Relaxed structures: CoNi2Si6

In CoNi2Si6 at 2.5 GPa, every Ni atom was replaced by Pd or Pt. Each began in the structure of CoNi2Si6, and the atoms and the lattice relaxed at 2.5 GPa within its symmetry.

CoPd2Si6 (Immm), at 2.5 GPa, relaxed in r2SCAN (VASP):
{"group": "Immm", "cell": {"a": 3.842, "b": 5.768, "c": 11.674}, "sites": [["Co", "2c", 0, 0, 0.5], ["Pd", "4i", 0, 0, 0.1644], ["Si", "4g", 0, 0.2748, 0], ["Si", "8l", 0, 0.2335, 0.3418]]}

CoPd2Si6 (Immm), at 2.5 GPa, relaxed in PBEsol (VASP):
{"group": "Immm", "cell": {"a": 3.843, "b": 5.754, "c": 11.652}, "sites": [["Co", "2c", 0, 0, 0.5], ["Pd", "4i", 0, 0, 0.1645], ["Si", "4g", 0, 0.2741, 0], ["Si", "8l", 0, 0.2346, 0.3414]]}

CoPt2Si6 (Immm), at 2.5 GPa, relaxed in r2SCAN (VASP):
{"group": "Immm", "cell": {"a": 3.875, "b": 5.714, "c": 11.766}, "sites": [["Co", "2c", 0, 0, 0.5], ["Pt", "4i", 0, 0, 0.1652], ["Si", "4g", 0, 0.2744, 0], ["Si", "8l", 0, 0.2341, 0.3428]]}

CoPt2Si6 (Immm), at 2.5 GPa, relaxed in PBEsol (VASP):
{"group": "Immm", "cell": {"a": 3.882, "b": 5.704, "c": 11.754}, "sites": [["Co", "2c", 0, 0, 0.5], ["Pt", "4i", 0, 0, 0.1653], ["Si", "4g", 0, 0.2742, 0], ["Si", "8l", 0, 0.2352, 0.3425]]}
